Crystal record: TiIrRhGa (I-4m2)

The starting structure is a calculated one from the Open Quantum Materials Database.

Method
Structure relaxed by r2SCAN in our DFT code. Also run on that structure: RPA@r2SCAN (VASP). Relaxed separately: the hybrid HSE06 (our DFT code) and PBEsol (our DFT code).

Computing times, on virtual CPUs of a shared AMD EPYC server
Method | k-points | One run
r2SCAN (our DFT code) | 13×13×13 | 88 s on 1 CPU
r2SCAN (GPAW) | 13×13×13 | not given
PBEsol (our DFT code) | 13×13×13 | 65 s on 1 CPU
OFR2 (VASP) | 13×13×13 | not given
r2SCAN+SOC (our DFT code) | 13×13×13 | 2.9 min on 1 CPU
HSE06 (our DFT code) | 11×11×11 | 41 s on 8 CPUs
RPA@r2SCAN (VASP) | n/a | not given
PBEsol+DMFT (w2dynamics) | 16×16×16 | not given
One run is the wall time to compute the 4-atom cell from scratch, at fixed geometry with those k-points, plus any analysis of its bands, orbitals and charges, which differs between methods. The RPA's time for a cell covers about twenty starts of its program, on the primitive cell and several k-meshes, which count as one run. DMFT's k-points and times are for primitive cells, which can have fewer atoms, and one run covers its bands and all the iterations of its loop.

The RPA's numerical error is about 5 meV per atom in a crystal with a clear gap and 15 in one without, or at times three times that, so it doesn't resolve smaller differences. The Fermi velocity is from interpolated bands, which at times puts it 10 to 20% too low. HSE06 tends to make a metal's bands too wide and its moments too large, so a GGA is often nearer to measurement. The density of states is a broadened average over interpolated bands, and can be 20% or more from the value at the Fermi level itself.

Properties
Property | r2SCAN | HSE06 | PBEsol | RPA@r2SCAN
Formation energy (eV/atom) | −0.926 | −1.082 | −0.855 | −0.881
Volume per atom (Å³) | 14.17 | 14.06 | 13.98 | n/a
Density of states at E_F (states/eV per atom) | 0.25 | 0.21 | 0.27 | n/a
Highest phonon at Γ (cm⁻¹) | n/a | n/a | 260 | n/a
Mean Fermi velocity (10⁵ m/s) | 6.9 | 8.4 | 6.7 | n/a

It has no band gap in r2SCAN, and the states at the Fermi level are mainly Ti d and Rh d. It has none in HSE06 either. Dynamical mean-field theory (PBEsol+DMFT in w2dynamics; U = 4.5 eV and J = 0.67 eV on Rh d; U = 3.7 eV and J = 0.57 eV on Ti d) describes the paramagnet at 600 K. Such results depend on U and J. The paramagnet is a Fermi liquid. It has a mass enhancement of 1.1 and no large unscreened d moment.

Stability
At 0 K, PBEsol finds no imaginary vibration at the zone centre.

Structure
The crystal is tetragonal (I-4m2). Its primitive cell in POSCAR format:
TiIrRhGa
1.0
-2.0449 2.0449 3.3886
2.0449 -2.0449 3.3886
2.0449 2.0449 -3.3886
Ti Ga Rh Ir
1 1 1 1
Direct
0 0 0
0.5 0.5 0
0.25 0.75 0.5
0.75 0.25 0.5